KCuGaBO4 (I-4)

KCuGaBO4 was built from Ag2GaBO4 (I-4) by replacing 50% of the Ag by Cu in an ordered pattern, then replacing Ag by K.

The geometry is from r2SCAN (our DFT code, 500 eV cutoff) under symmetry constraints. Single-point runs followed with RPA@r2SCAN (VASP). Values from the hybrid HSE06 (our DFT code) and PBEsol (our DFT code) follow a separate relaxation.

Computing times, on virtual CPUs of a shared AMD EPYC server
Method | k-points | One run
r2SCAN (our DFT code) | 10×10×10 | 2.1 min on 1 CPU
PBEsol (our DFT code) | 10×10×10 | 84 s on 1 CPU
MS1 (VASP) | 10×10×10 | not given
r2SCAN+D4 (our DFT code) | 10×10×10 | 58 s on 1 CPU
HSE06 (our DFT code) | 10×10×10 | 79 s on 8 CPUs
RPA@r2SCAN (VASP) | n/a | not given
One run is the wall time to compute the 8-atom cell from scratch, at fixed geometry with those k-points, plus any analysis of its bands, orbitals and charges, which differs between methods. The RPA's time for a cell covers about twenty starts of its program, on the primitive cell and several k-meshes, which count as one run.

A machine-learned potential finds that this structure, once disturbed, distorts and gains at least 32 meV per atom. The RPA's numerical error is about 5 meV per atom in a crystal with a clear gap and 15 in one without, or at times three times that, so it doesn't resolve smaller differences.

data_KCuGaBO4
_symmetry_space_group_name_H-M 'I-4'
_symmetry_Int_Tables_number 82
_cell_length_a 5.019
_cell_length_b 5.019
_cell_length_c 6.834
_cell_angle_alpha 90
_cell_angle_beta 90
_cell_angle_gamma 90
loop_
_atom_site_label
_atom_site_fract_x
_atom_site_fract_y
_atom_site_fract_z
B1 0 0.5 0.25
O1 0.1405 0.3033 0.3772
Ga1 0 0 0.5
Cu1 0 0 0
K1 0.5 0 0.25

B has 4 O at 1.49 Å.

Property | r2SCAN | HSE06 | PBEsol | RPA@r2SCAN
Band gap (eV) | 1.01 | 2.79 | 0.55 | n/a
Formation energy (eV/atom) | −1.750 | −1.677 | −1.635 | −1.833
Volume per atom (Å³) | 10.76 | 10.91 | 10.62 | n/a
Harmonic-mean electron mass (m_e) | 0.387 | 0.387 | 0.375 | n/a
Highest TO phonon at Γ (cm⁻¹) | 855 | 877 | 857 | n/a

In r2SCAN the gap is indirect; the valence edge is mainly Cu d.

At 0 K, r2SCAN finds no imaginary vibration at the zone centre, though PBEsol finds it unstable against strain.